Relaxed structures from a DFT study of Ag on Ga's site in ZnInGaO4 (R3m)

They can include metastable forms and reference structures, such as a clean host or a free molecule. Learned potentials proposed many of the starting structures, and made any amorphous part.

A periodic cell (AgGa8In9O36Zn9, charge -2), relaxed in r2SCAN:
63
Lattice="-4.966 -8.6013 0 4.966 -8.6013 0 -1.6553 -4.7785 8.5883" pbc="T T T"
Zn -0.002 -17.206 0.017
Zn -0.04 -11.446 0.089
Zn -3.327 -5.78 0.078
Zn -1.623 -2.831 0.081
O -0.066 -15.3 0.549
O -1.717 -12.474 0.539
O 0.008 -9.481 0.537
O 3.282 -9.495 0.549
O -1.607 -6.71 0.526
O 0.044 -3.859 0.525
O -3.296 -9.569 0.571
O 1.655 -6.693 0.557
Ag 1.706 -12.465 2.327
O 1.646 -14.664 2.441
O -0.226 -11.338 2.386
O 3.582 -11.304 2.426
O 0.011 -17.214 2.467
Ga -1.68 -12.432 2.519
O -3.303 -11.457 2.542
Ga -0.007 -9.532 2.519
O -1.662 -8.616 2.539
Ga -1.628 -6.721 2.521
Ga 1.655 -6.691 2.521
O 0.015 -5.743 2.485
Ga 0.039 -3.832 2.52
Ga -0.027 -15.345 2.583
O -1.656 -14.351 2.553
Ga -3.321 -9.552 2.572
Ga 3.339 -9.513 2.583
O 1.666 -8.595 2.554
O -3.335 -15.278 4.467
O -4.954 -12.467 4.47
O -1.664 -12.437 4.478
O -3.356 -9.531 4.532
O 0.003 -9.546 4.48
O -1.61 -6.683 4.47
O -1.614 -18.111 4.554
O -0.026 -15.358 4.554
O 1.66 -12.429 4.641
In -1.666 -14.337 5.536
In 1.663 -14.337 5.529
In -3.319 -11.472 5.52
In 0.004 -11.475 5.526
In 3.311 -11.482 5.532
In -1.659 -8.591 5.526
In 1.649 -8.592 5.535
In -0.008 -5.732 5.567
In -0.007 -17.194 5.912
O -3.317 -13.376 6.601
O -0.036 -13.384 6.606
O -4.969 -10.645 6.627
O -1.652 -10.516 6.584
O 1.639 -10.481 6.607
O -3.196 -7.576 6.631
O -0.005 -7.644 6.602
O -1.628 -4.797 6.645
O -1.79 -16.172 6.651
O -0.003 -17.201 8.444
Zn 0.005 -13.369 8.548
Zn -1.647 -10.52 8.546
Zn 1.647 -10.528 8.55
Zn -3.321 -13.384 8.562
Zn -0.001 -7.64 8.561

A periodic cell (AgGa8In9O36Zn9), relaxed in r2SCAN:
63
Lattice="-4.966 -8.6013 0 4.966 -8.6013 0 -1.6553 -4.7785 8.5883" pbc="T T T"
Zn -0.044 -11.444 0.034
Zn -3.304 -5.803 0.024
Zn -1.594 -2.84 0.023
O -0.029 -15.31 0.53
O -1.683 -12.465 0.524
O 1.675 -12.436 0.519
O -3.306 -9.562 0.545
O 0.02 -9.514 0.524
O 3.311 -9.523 0.531
O -1.613 -6.707 0.536
O 0.033 -3.854 0.537
O 1.658 -6.692 0.551
O -0.164 -11.374 2.405
O 0.017 -17.212 2.506
Ga -0.02 -15.327 2.525
O 1.66 -14.553 2.452
O -1.65 -14.348 2.51
Ga -1.681 -12.442 2.515
Ag 1.681 -12.438 2.512
O -3.298 -11.467 2.507
O 3.502 -11.362 2.456
Ga -3.303 -9.562 2.522
Ga 0.003 -9.526 2.515
Ga 3.332 -9.52 2.526
O -1.651 -8.613 2.507
O 1.669 -8.599 2.511
Ga -1.619 -6.724 2.519
Ga 1.667 -6.696 2.522
O 0.019 -5.745 2.524
Ga 0.048 -3.837 2.519
O -1.644 -18.149 4.496
O -3.29 -15.303 4.482
O -0.001 -15.305 4.495
O -4.949 -12.432 4.483
O -1.644 -12.441 4.474
O 1.675 -12.433 4.487
O -3.306 -9.56 4.481
O 0.021 -9.558 4.475
O -1.64 -6.7 4.483
In -3.3 -11.473 5.542
In -0.012 -11.461 5.537
In -1.646 -8.608 5.542
In 0.012 -5.741 5.535
In 0.01 -17.208 5.571
In 1.666 -14.372 5.556
In -1.645 -14.343 5.557
In 3.349 -11.459 5.556
In 1.668 -8.606 5.558
O -1.647 -16.251 6.646
O -3.306 -13.384 6.6
O 0.027 -13.368 6.583
O -4.948 -10.514 6.637
O -1.652 -10.514 6.594
O 1.66 -10.542 6.584
O -3.299 -7.659 6.637
O 0.006 -7.647 6.6
O -1.656 -4.778 6.587
Zn -3.307 -13.387 8.565
Zn 0.013 -13.366 8.552
Zn -1.64 -10.524 8.558
Zn 1.649 -10.533 8.553
Zn 0.006 -7.649 8.565
Zn -1.646 -4.785 8.558

A periodic cell (AgGa8In9O36Zn9, charge -1, atomic moments summing to 0.9 μB), relaxed in r2SCAN:
63
Lattice="-4.966 -8.6013 0 4.966 -8.6013 0 -1.6553 -4.7785 8.5883" pbc="T T T"
Zn -3.307 -5.784 0.034
Zn -1.612 -2.847 0.034
Zn -0.029 -11.453 0.054
O 1.668 -12.433 0.361
O -0.038 -15.311 0.525
O -1.689 -12.468 0.524
O 0.02 -9.507 0.524
O 3.308 -9.516 0.526
O -1.603 -6.709 0.522
O 0.04 -3.861 0.523
O -3.3 -9.566 0.554
O 1.659 -6.693 0.552
O 1.662 -14.611 2.442
O -0.211 -11.346 2.421
O 3.553 -11.335 2.445
O 0.018 -17.212 2.5
Ga -0.014 -15.33 2.53
O -1.649 -14.35 2.515
Ga -1.68 -12.438 2.515
Ag 1.683 -12.439 2.487
O -3.299 -11.466 2.513
Ga -3.304 -9.561 2.531
Ga -0.001 -9.528 2.515
Ga 3.338 -9.524 2.53
O -1.652 -8.612 2.513
O 1.67 -8.599 2.515
Ga -1.622 -6.724 2.515
Ga 1.667 -6.696 2.521
O 0.02 -5.746 2.515
Ga 0.047 -3.834 2.516
O -1.64 -18.139 4.505
O -3.297 -15.299 4.477
O -0.008 -15.313 4.504
O -4.945 -12.446 4.482
O -1.655 -12.45 4.48
O -3.312 -9.557 4.489
O 0.022 -9.544 4.48
O -1.626 -6.697 4.482
O 1.677 -12.435 4.58
In 1.669 -14.353 5.549
In -3.303 -11.48 5.539
In 0.004 -11.47 5.521
In 3.334 -11.47 5.549
In -1.642 -8.601 5.539
In 0.012 -5.741 5.54
In 0.004 -17.204 5.614
In -1.648 -14.345 5.558
In 1.668 -8.602 5.559
O -1.671 -16.236 6.642
O -3.307 -13.388 6.605
O 0.001 -13.378 6.596
O -4.95 -10.539 6.621
O -1.645 -10.518 6.583
O 1.655 -10.514 6.596
O -3.28 -7.644 6.621
O 0.009 -7.643 6.605
O -1.629 -4.793 6.61
Zn -1.638 -10.525 8.548
Zn -3.306 -13.388 8.568
Zn 0.012 -13.369 8.552
Zn 1.651 -10.531 8.553
Zn 0.007 -7.65 8.569
Zn -1.645 -4.786 8.571

A periodic cell (AgGa8In9O36Zn9, charge -2), relaxed in r2SCAN:
63
Lattice="-4.966 -8.6013 0 4.966 -8.6013 0 -1.6553 -4.7785 8.5883" pbc="T T T"
Zn -3.354 -5.831 0.002
Zn 0.009 -5.736 0.008
Zn 1.634 -2.879 0.009
Zn -0.047 -11.45 0.088
O -1.726 -12.491 0.533
O 0.016 -9.484 0.549
O -1.633 -6.715 0.516
O -0.072 -15.32 0.552
O -3.302 -9.572 0.561
O 3.298 -9.595 0.596
O 1.678 -6.701 0.552
O -0.032 -3.815 0.584
Ag 1.924 -12.388 2.225
O -0.144 -11.391 2.336
O 1.648 -14.587 2.444
O 0.017 -5.758 2.43
O 0.033 -17.194 2.455
Ga -1.639 -12.436 2.521
O -3.27 -11.465 2.513
Ga 0.007 -9.565 2.52
O -1.655 -8.624 2.545
O 1.672 -8.598 2.53
Ga -1.644 -6.716 2.511
Ga 1.662 -6.696 2.533
Ga -0.007 -15.321 2.575
O -1.652 -14.35 2.575
Ga -3.316 -9.56 2.568
Ga 3.359 -9.481 2.601
Ga 0.067 -3.843 2.556
O 3.667 -11.255 2.852
O -3.341 -15.288 4.476
O -0.009 -15.349 4.546
O -4.84 -12.559 4.496
O -1.627 -12.415 4.486
O -3.349 -9.554 4.523
O 0.016 -9.565 4.473
O -1.592 -6.685 4.462
O -1.616 -17.986 4.576
O 1.64 -12.435 4.584
In 3.343 -11.466 5.346
In -1.654 -14.335 5.524
In 1.675 -14.318 5.495
In -1.654 -8.607 5.489
In -3.29 -11.483 5.553
In 0.04 -11.481 5.561
In 1.649 -8.583 5.574
In 0.009 -5.753 5.624
In -0.026 -17.195 5.891
O -3.282 -13.386 6.629
O -0.011 -13.398 6.629
O -4.987 -10.663 6.571
O -1.631 -10.504 6.618
O 1.686 -10.495 6.583
O -0.027 -7.67 6.631
O -3.2 -7.582 6.585
O -1.633 -4.778 6.622
O -1.788 -16.138 6.668
O -0.034 -17.247 8.407
Zn 1.659 -10.536 8.521
Zn 1.647 -16.25 8.564
Zn -3.309 -13.397 8.577
Zn 0.026 -13.391 8.575
Zn 3.298 -13.399 8.586

A periodic cell (AgGa24In25O100Zn25, charge -2), relaxed in r2SCAN:
175
Lattice="-8.2766 -4.7785 8.5883 0 9.557 8.5883 -8.2766 4.7785 -8.5883" pbc="T T T"
Zn -8.277 4.779 -8.554
O -8.275 4.778 -6.096
Ga -9.914 3.833 -5.993
Ga -6.636 3.832 -5.995
Ga -8.275 6.67 -5.993
O -9.888 3.85 -4.043
O -6.668 3.851 -4.045
O -8.277 6.638 -4.043
In -13.242 1.913 -3.024
In -9.928 1.914 -3.027
In -6.627 1.915 -3.031
In -3.314 1.913 -3.022
In -11.582 4.782 -3.027
In -4.971 4.782 -3.03
In -9.932 7.64 -3.028
In -6.621 7.642 -3.027
In -8.277 10.512 -3.024
In -8.279 4.78 -2.654
O -11.603 2.858 -1.977
O -4.953 2.86 -1.978
O -8.277 8.62 -1.978
O -8.276 2.742 -1.935
O -10.042 5.798 -1.931
O -6.512 5.797 -1.934
O -8.277 4.779 -0.067
Zn -11.618 2.849 -0.015
Zn -4.936 2.85 -0.013
Zn -8.277 8.64 -0.015
Zn -8.278 2.817 0.098
Zn -9.975 5.76 0.108
Zn -6.578 5.762 0.1
O -10.008 1.873 0.536
O -6.547 1.874 0.536
O -11.662 4.73 0.536
O -4.894 4.733 0.536
O -9.927 7.737 0.535
O -6.626 7.734 0.535
O -13.281 1.891 0.571
O -3.273 1.89 0.571
O -8.278 10.558 0.571
O -8.277 2.526 2.419
Ag -8.25 4.76 2.371
O -10.198 5.89 2.395
O -6.328 5.905 2.411
Ga -11.6 -0.969 2.536
Ga -4.951 -0.969 2.536
Ga -8.276 -0.949 2.535
O -13.25 -0.008 2.542
O -9.958 -0.05 2.516
O -6.594 -0.049 2.526
O -3.3 -0.01 2.54
Ga -13.249 1.909 2.537
Ga -9.965 1.864 2.528
Ga -6.588 1.864 2.527
Ga -3.303 1.908 2.538
O -14.911 2.864 2.543
O -11.603 2.858 2.516
O -4.948 2.857 2.513
O -1.641 2.863 2.541
Ga -14.913 4.774 2.537
Ga -11.634 4.777 2.526
Ga -4.909 4.774 2.526
Ga -1.636 4.773 2.536
O -13.292 5.737 2.524
O -3.255 5.736 2.527
Ga -13.236 7.643 2.534
Ga -3.316 7.642 2.535
Ga -9.953 7.69 2.526
Ga -6.597 7.699 2.528
O -11.614 8.644 2.524
O -8.276 8.621 2.517
O -4.935 8.649 2.516
Ga -11.59 10.53 2.537
Ga -8.277 10.521 2.537
Ga -4.961 10.531 2.536
O -9.936 11.483 2.543
O -6.617 11.481 2.542
O -11.593 -0.963 4.492
O -8.278 -0.955 4.489
O -4.957 -0.963 4.493
O -13.237 1.917 4.479
O -9.957 1.899 4.493
O -6.595 1.902 4.491
O -3.316 1.915 4.479
O -14.907 4.779 4.493
O -11.603 4.767 4.488
O -4.946 4.762 4.491
O -1.645 4.775 4.492
O -13.245 7.647 4.489
O -3.312 7.647 4.489
O -9.93 7.667 4.489
O -6.623 7.672 4.492
O -11.592 10.521 4.493
O -8.279 10.505 4.478
O -4.963 10.522 4.492
O -8.278 4.78 4.647
In -8.276 2.875 5.536
In -9.924 5.73 5.544
In -6.629 5.73 5.538
In -8.277 -2.866 5.566
In -9.935 0.006 5.556
In -6.618 0.008 5.551
In -11.588 2.867 5.561
In -4.963 2.866 5.567
In -13.238 5.73 5.552
In -3.315 5.728 5.55
In -14.898 8.602 5.566
In -11.581 8.6 5.553
In -8.277 8.603 5.56
In -4.973 8.601 5.556
In -1.656 8.602 5.566
O -9.926 -1.912 6.622
O -6.628 -1.91 6.621
O -11.577 0.949 6.617
O -4.976 0.948 6.619
O -8.275 0.963 6.612
O -13.241 3.838 6.618
O -9.964 3.804 6.645
O -6.59 3.805 6.644
O -3.309 3.836 6.619
O -14.896 6.696 6.621
O -11.582 6.687 6.612
O -8.276 6.728 6.646
O -4.972 6.686 6.612
O -1.659 6.695 6.621
O -9.944 9.549 6.618
O -13.247 9.553 6.622
O -6.611 9.552 6.617
O -3.308 9.553 6.622
Zn -9.912 -1.917 8.596
Zn -6.64 -1.915 8.593
Zn -11.571 0.953 8.578
Zn -8.277 0.964 8.574
Zn -4.985 0.953 8.581
Zn -13.233 3.843 8.584
Zn -9.937 3.82 8.587
Zn -6.616 3.82 8.588
Zn -3.317 3.843 8.581
Zn -14.894 6.711 8.593
Zn -11.582 6.688 8.573
Zn -8.276 6.697 8.588
Zn -4.972 6.687 8.574
Zn -1.661 6.71 8.593
Zn -13.258 9.545 8.594
Zn -9.944 9.541 8.584
Zn -6.61 9.545 8.578
Zn -3.296 9.544 8.595
O -13.241 5.763 9.148
O -11.61 8.587 9.148
O -8.275 -2.869 9.178
O -9.91 -0.009 9.151
O -6.644 -0.009 9.153
O -11.591 2.863 9.162
O -8.276 2.868 9.161
O -4.96 2.865 9.159
O -9.933 5.735 9.16
O -6.622 5.734 9.161
O -3.314 5.76 9.152
O -14.9 8.604 9.178
O -8.275 8.608 9.162
O -4.947 8.588 9.15
O -1.653 8.602 9.178
O -8.275 0.964 11.115
Ga -8.276 2.87 11.124
O -9.931 3.823 11.111
O -6.62 3.823 11.109
Ga -9.928 5.732 11.124
Ga -6.623 5.732 11.124
O -11.578 6.685 11.115
O -8.276 6.689 11.11
O -4.972 6.685 11.115
O -8.277 2.872 13.08
O -9.93 5.733 13.08
O -6.625 5.733 13.08
O -8.277 4.779 15.224

A periodic cell (AgGa24In25O100Zn25), relaxed in r2SCAN:
175
Lattice="-8.2766 -4.7785 8.5883 0 9.557 8.5883 -8.2766 4.7785 -8.5883" pbc="T T T"
Ga -9.929 3.826 -6.054
Ga -6.626 3.825 -6.054
O -8.277 4.778 -6.074
Ga -8.278 6.685 -6.054
O -9.927 3.828 -4.096
O -6.631 3.828 -4.097
O -8.279 6.682 -4.096
In -13.247 1.91 -3.042
In -9.931 1.914 -3.024
In -6.625 1.916 -3.024
In -3.309 1.91 -3.04
In -11.584 4.779 -3.02
In -8.279 4.779 -3.008
In -4.972 4.779 -3.024
In -9.931 7.642 -3.02
In -6.624 7.643 -3.025
In -8.278 10.516 -3.042
O -11.596 2.861 -1.983
O -4.961 2.864 -1.982
O -8.276 8.611 -1.983
O -8.279 2.868 -1.946
O -9.931 5.733 -1.939
O -6.624 5.735 -1.946
Zn -8.279 2.795 0.029
Zn -11.615 2.851 -0.018
Zn -4.944 2.854 -0.018
Zn -9.998 5.772 0.039
Zn -6.561 5.773 0.028
Zn -8.276 8.633 -0.019
O -9.977 1.885 0.537
O -6.58 1.888 0.54
O -11.638 4.75 0.536
O -8.272 4.776 0.52
O -4.926 4.755 0.54
O -9.933 7.703 0.536
O -6.622 7.697 0.538
O -13.264 1.9 0.562
O -3.295 1.903 0.562
O -8.277 10.537 0.561
O -10.119 5.842 2.424
Ga -11.598 -0.966 2.53
Ga -8.277 -0.96 2.526
Ga -4.955 -0.965 2.53
O -13.247 -0.005 2.517
O -9.947 -0.033 2.51
O -6.608 -0.033 2.51
O -3.306 -0.004 2.517
Ga -13.255 1.904 2.531
Ga -9.968 1.867 2.525
Ga -6.591 1.869 2.524
Ga -3.3 1.905 2.532
O -8.282 2.65 2.451
O -14.905 2.865 2.517
O -11.603 2.858 2.515
O -4.953 2.859 2.518
O -1.65 2.865 2.517
Ga -14.912 4.774 2.529
Ga -11.641 4.772 2.523
Ag -8.271 4.775 2.513
Ga -4.915 4.773 2.524
Ga -1.643 4.774 2.53
O -13.278 5.739 2.51
O -3.277 5.739 2.509
O -6.436 5.847 2.454
Ga -13.246 7.647 2.526
Ga -3.308 7.648 2.526
Ga -9.954 7.695 2.522
Ga -6.601 7.699 2.525
O -11.609 8.629 2.51
O -8.277 8.619 2.515
O -4.945 8.63 2.51
Ga -11.591 10.527 2.529
Ga -8.277 10.527 2.531
Ga -4.963 10.527 2.53
O -9.934 11.475 2.517
O -6.62 11.474 2.517
O -11.597 -0.956 4.483
O -8.278 -0.956 4.476
O -4.959 -0.956 4.482
O -13.256 1.906 4.485
O -9.949 1.906 4.486
O -6.61 1.906 4.484
O -3.299 1.904 4.488
O -14.903 4.773 4.481
O -11.596 4.774 4.481
O -8.278 4.778 4.489
O -4.955 4.77 4.484
O -1.652 4.772 4.482
O -13.245 7.646 4.476
O -3.312 7.647 4.476
O -9.932 7.654 4.481
O -6.625 7.663 4.486
O -11.585 10.52 4.482
O -8.279 10.526 4.486
O -4.971 10.521 4.483
In -8.279 -2.868 5.549
In -6.619 -0.007 5.549
In -4.964 2.866 5.549
In -13.251 5.735 5.547
In -6.597 5.748 5.549
In -3.304 5.735 5.549
In -14.901 8.603 5.549
In -11.592 8.608 5.547
In -1.656 8.603 5.549
In -9.938 -0.008 5.55
In -8.277 2.839 5.55
In -11.593 2.867 5.55
In -9.958 5.749 5.555
In -8.28 8.606 5.55
In -4.963 8.61 5.551
O -9.932 -1.915 6.61
O -6.624 -1.915 6.609
O -8.279 0.945 6.612
O -11.586 0.958 6.613
O -4.973 0.958 6.612
O -13.239 3.828 6.612
O -9.916 3.832 6.598
O -6.639 3.832 6.598
O -3.316 3.827 6.613
O -14.901 6.693 6.608
O -11.599 6.696 6.612
O -8.277 6.671 6.597
O -4.959 6.696 6.612
O -1.654 6.693 6.609
O -13.248 9.557 6.608
O -9.935 9.551 6.612
O -6.623 9.554 6.614
O -3.308 9.558 6.61
Zn -9.927 -1.915 8.578
Zn -6.63 -1.915 8.578
Zn -11.566 0.957 8.58
Zn -8.279 0.956 8.579
Zn -4.992 0.957 8.579
Zn -13.231 3.844 8.579
Zn -9.929 3.825 8.571
Zn -6.625 3.825 8.571
Zn -3.325 3.845 8.579
Zn -14.899 6.699 8.576
Zn -11.588 6.69 8.578
Zn -8.277 6.686 8.571
Zn -4.967 6.691 8.579
Zn -1.656 6.699 8.577
Zn -9.945 9.536 8.579
Zn -6.612 9.537 8.58
Zn -13.251 9.553 8.577
Zn -3.305 9.554 8.578
O -8.278 -2.872 9.149
O -9.921 -0.009 9.146
O -6.638 -0.009 9.146
O -11.583 2.871 9.14
O -8.278 2.868 9.14
O -4.972 2.87 9.141
O -9.933 5.735 9.139
O -6.623 5.735 9.14
O -13.245 5.752 9.146
O -3.311 5.753 9.146
O -14.904 8.604 9.149
O -11.604 8.594 9.146
O -8.278 8.595 9.14
O -4.952 8.595 9.146
O -1.652 8.605 9.149
O -8.277 0.961 11.099
Ga -8.277 2.869 11.113
O -9.929 3.824 11.092
O -6.624 3.824 11.092
Ga -9.93 5.733 11.113
Ga -6.623 5.733 11.113
O -11.583 6.687 11.1
O -8.277 6.686 11.093
O -4.971 6.687 11.099
O -8.278 2.87 13.063
O -9.931 5.733 13.063
O -6.625 5.733 13.063
O -8.278 4.779 15.198
Zn -8.278 4.779 17.166

A periodic cell (AgGa24In25O100Zn25, charge -1, atomic moments summing to 0.9 μB), relaxed in r2SCAN:
175
Lattice="-8.2766 -4.7785 8.5883 0 9.557 8.5883 -8.2766 4.7785 -8.5883" pbc="T T T"
O -8.276 4.779 -6.081
Ga -9.926 3.827 -6.048
Ga -6.626 3.827 -6.049
Ga -8.276 6.684 -6.048
O -9.922 3.831 -4.094
O -6.632 3.831 -4.095
O -8.277 6.679 -4.094
In -13.244 1.912 -3.042
In -9.929 1.914 -3.025
In -6.624 1.915 -3.025
In -3.309 1.912 -3.04
In -11.583 4.782 -3.021
In -8.277 4.78 -2.968
In -4.969 4.781 -3.025
In -9.932 7.642 -3.021
In -6.621 7.644 -3.025
In -8.276 10.515 -3.042
O -8.277 2.845 -1.959
O -11.599 2.861 -1.987
O -4.955 2.863 -1.986
O -9.951 5.746 -1.954
O -6.601 5.747 -1.959
O -8.276 8.616 -1.987
Zn -8.277 2.814 0.041
Zn -11.612 2.852 -0.02
Zn -4.941 2.854 -0.019
Zn -6.574 5.763 0.041
Zn -8.275 8.632 -0.02
Zn -9.972 5.759 0.053
O -8.269 4.776 0.371
O -9.987 1.882 0.523
O -6.566 1.883 0.528
O -11.642 4.745 0.526
O -4.912 4.747 0.528
O -9.929 7.713 0.526
O -6.621 7.71 0.524
O -13.267 1.899 0.559
O -3.287 1.899 0.56
O -8.277 10.542 0.559
O -8.279 2.586 2.444
O -10.169 5.872 2.43
O -6.378 5.879 2.446
Ga -11.599 -0.967 2.53
Ga -8.276 -0.954 2.527
Ga -4.953 -0.966 2.53
O -13.247 -0.005 2.513
O -9.951 -0.041 2.509
O -6.602 -0.041 2.511
O -3.305 -0.005 2.513
Ga -13.249 1.908 2.531
Ga -9.961 1.866 2.518
Ga -6.594 1.868 2.519
Ga -3.302 1.907 2.532
O -14.904 2.865 2.514
O -11.601 2.858 2.511
O -4.95 2.859 2.513
O -1.647 2.865 2.514
Ga -14.912 4.774 2.529
Ga -11.637 4.778 2.517
Ag -8.267 4.774 2.485
Ga -4.913 4.779 2.519
Ga -1.639 4.774 2.53
O -13.286 5.739 2.511
O -3.264 5.739 2.511
Ga -13.241 7.645 2.526
Ga -3.311 7.646 2.527
Ga -9.956 7.692 2.517
Ga -6.596 7.696 2.518
O -11.613 8.639 2.511
O -8.274 8.62 2.512
O -4.939 8.64 2.51
Ga -11.59 10.529 2.529
Ga -8.276 10.522 2.531
Ga -4.961 10.53 2.53
O -9.933 11.476 2.514
O -6.618 11.476 2.513
O -11.596 -0.958 4.482
O -8.277 -0.955 4.478
O -4.957 -0.958 4.482
O -13.251 1.908 4.48
O -9.956 1.902 4.488
O -6.599 1.901 4.488
O -3.302 1.907 4.483
O -14.905 4.774 4.481
O -11.605 4.768 4.485
O -4.945 4.766 4.488
O -1.648 4.774 4.482
O -13.244 7.648 4.478
O -3.31 7.647 4.478
O -9.931 7.669 4.485
O -6.624 7.674 4.488
O -11.586 10.523 4.481
O -8.277 10.524 4.481
O -4.967 10.523 4.483
O -8.277 4.78 4.577
In -9.937 0 5.549
In -6.617 0 5.547
In -8.276 2.858 5.544
In -13.245 5.732 5.546
In -9.942 5.741 5.543
In -6.611 5.74 5.543
In -3.307 5.732 5.548
In -11.586 8.607 5.546
In -4.967 8.607 5.549
In -8.278 -2.864 5.55
In -11.593 2.868 5.553
In -4.963 2.866 5.553
In -14.897 8.602 5.55
In -8.279 8.608 5.554
In -1.658 8.602 5.55
O -9.929 -1.913 6.611
O -6.624 -1.915 6.61
O -11.584 0.954 6.615
O -8.277 0.951 6.609
O -4.971 0.953 6.615
O -13.243 3.831 6.614
O -9.944 3.817 6.619
O -6.61 3.818 6.621
O -3.31 3.83 6.615
O -14.899 6.695 6.61
O -11.594 6.695 6.608
O -8.277 6.705 6.619
O -4.961 6.694 6.609
O -1.653 6.695 6.61
O -13.247 9.557 6.61
O -9.938 9.556 6.614
O -6.617 9.557 6.615
O -3.307 9.558 6.611
Zn -9.925 -1.913 8.579
Zn -6.628 -1.913 8.577
Zn -11.567 0.958 8.581
Zn -8.276 0.961 8.573
Zn -4.986 0.957 8.58
Zn -13.231 3.842 8.58
Zn -9.931 3.825 8.575
Zn -6.621 3.824 8.576
Zn -3.321 3.841 8.58
Zn -14.896 6.699 8.577
Zn -11.583 6.689 8.572
Zn -8.277 6.69 8.575
Zn -4.97 6.689 8.573
Zn -1.657 6.698 8.578
Zn -9.941 9.54 8.58
Zn -6.612 9.541 8.581
Zn -13.248 9.553 8.577
Zn -3.305 9.553 8.579
O -8.276 -2.871 9.15
O -9.914 -0.008 9.145
O -6.64 -0.008 9.144
O -11.584 2.871 9.146
O -8.277 2.869 9.147
O -4.968 2.87 9.146
O -9.931 5.735 9.147
O -6.623 5.735 9.147
O -13.241 5.757 9.144
O -3.312 5.756 9.144
O -14.903 8.605 9.149
O -11.605 8.591 9.144
O -8.277 8.598 9.146
O -4.949 8.591 9.144
O -1.651 8.605 9.15
O -8.275 0.963 11.102
Ga -8.276 2.87 11.114
O -9.929 3.824 11.099
O -6.622 3.824 11.098
Ga -9.929 5.733 11.114
Ga -6.623 5.733 11.114
O -11.58 6.687 11.103
O -8.276 6.688 11.099
O -4.971 6.687 11.102
O -8.277 2.872 13.066
O -9.929 5.734 13.065
O -6.625 5.734 13.066
O -8.277 4.78 15.2
Zn -8.277 4.78 17.168

A periodic cell (AgGa8In9O36Zn9), relaxed in HSE06:
63
Lattice="-4.966 -8.6013 0 4.966 -8.6013 0 -1.6553 -4.7785 8.5883" pbc="T T T"
Zn -0.047 -11.442 0.031
Zn -3.302 -5.806 0.018
Zn -1.59 -2.839 0.018
O -0.026 -15.307 0.531
O -1.678 -12.462 0.529
O 1.675 -12.436 0.547
O 0.021 -9.519 0.529
O 3.311 -9.528 0.531
O -1.613 -6.704 0.54
O 0.032 -3.854 0.54
O -3.306 -9.561 0.553
O 1.661 -6.694 0.556
O -0.151 -11.381 2.43
O 0.015 -17.211 2.512
Ga -0.015 -15.326 2.526
O 1.66 -14.541 2.463
O -1.647 -14.349 2.516
Ga -1.675 -12.44 2.518
Ag 1.681 -12.44 2.509
O -3.297 -11.471 2.514
O 3.49 -11.369 2.466
Ga -3.302 -9.563 2.527
Ga 0.004 -9.532 2.518
Ga 3.334 -9.526 2.526
O -1.646 -8.613 2.514
O 1.671 -8.601 2.516
Ga -1.624 -6.724 2.523
Ga 1.667 -6.697 2.525
O 0.017 -5.744 2.529
Ga 0.045 -3.833 2.523
O -1.645 -18.149 4.499
O -3.293 -15.302 4.484
O -0.002 -15.304 4.498
O -4.951 -12.432 4.488
O -1.647 -12.442 4.479
O 1.676 -12.435 4.46
O -3.307 -9.56 4.484
O 0.02 -9.555 4.48
O -1.641 -6.699 4.488
In 1.665 -14.371 5.55
In -3.301 -11.474 5.54
In -0.012 -11.461 5.526
In 3.346 -11.458 5.55
In -1.646 -8.607 5.539
In 0.012 -5.74 5.532
In 0.007 -17.206 5.568
In -1.647 -14.344 5.552
In 1.667 -8.604 5.552
O -1.648 -16.25 6.635
O -3.307 -13.384 6.593
O 0.028 -13.366 6.57
O -4.95 -10.513 6.625
O -1.65 -10.515 6.585
O 1.658 -10.544 6.571
O -3.301 -7.658 6.624
O 0.007 -7.645 6.593
O -1.66 -4.775 6.576
Zn 0.013 -13.367 8.549
Zn 1.65 -10.531 8.549
Zn -3.305 -13.386 8.565
Zn -1.638 -10.524 8.557
Zn 0.006 -7.649 8.565
Zn -1.649 -4.783 8.556

A periodic cell (AgGa8In9O36Zn9, charge -1, net moment 1 μB), relaxed in HSE06:
63
Lattice="-4.966 -8.6013 0 4.966 -8.6013 0 -1.6553 -4.7785 8.5883" pbc="T T T"
Zn -0.026 -11.454 0.047
Zn -3.306 -5.783 0.029
Zn -1.612 -2.848 0.029
O 1.67 -12.433 0.384
O -0.035 -15.308 0.525
O -1.685 -12.463 0.528
O 0.019 -9.513 0.527
O 3.307 -9.52 0.525
O -1.603 -6.707 0.523
O 0.039 -3.861 0.523
O -3.3 -9.564 0.56
O 1.662 -6.694 0.558
O -0.203 -11.351 2.438
O 0.015 -17.211 2.504
Ga -0.008 -15.329 2.53
O 1.662 -14.605 2.451
O -1.647 -14.349 2.52
Ga -1.675 -12.433 2.518
Ag 1.683 -12.44 2.488
O -3.298 -11.47 2.518
O 3.547 -11.339 2.453
Ga -3.303 -9.562 2.533
Ga -0.002 -9.535 2.518
Ga 3.339 -9.53 2.53
O -1.648 -8.611 2.518
O 1.671 -8.602 2.52
Ga -1.628 -6.724 2.517
Ga 1.667 -6.696 2.525
O 0.017 -5.744 2.518
Ga 0.043 -3.829 2.518
O -1.642 -18.14 4.507
O -3.299 -15.298 4.48
O -0.009 -15.312 4.506
O -4.945 -12.446 4.487
O -1.656 -12.45 4.486
O -3.311 -9.557 4.488
O 0.022 -9.544 4.486
O -1.626 -6.697 4.487
O 1.677 -12.436 4.569
In 1.667 -14.352 5.547
In -3.303 -11.479 5.537
In 0.005 -11.471 5.519
In 3.331 -11.47 5.547
In -1.643 -8.602 5.537
In 0.011 -5.74 5.539
In 0.004 -17.204 5.606
In -1.649 -14.345 5.556
In 1.667 -8.602 5.556
O -1.669 -16.238 6.628
O -3.308 -13.387 6.598
O 0 -13.378 6.59
O -4.953 -10.536 6.608
O -1.644 -10.518 6.575
O 1.655 -10.513 6.59
O -3.282 -7.644 6.608
O 0.008 -7.643 6.598
O -1.631 -4.791 6.601
Zn -1.635 -10.525 8.547
Zn -3.304 -13.386 8.566
Zn 0.009 -13.371 8.553
Zn 1.651 -10.527 8.553
Zn 0.007 -7.65 8.566
Zn -1.647 -4.784 8.568
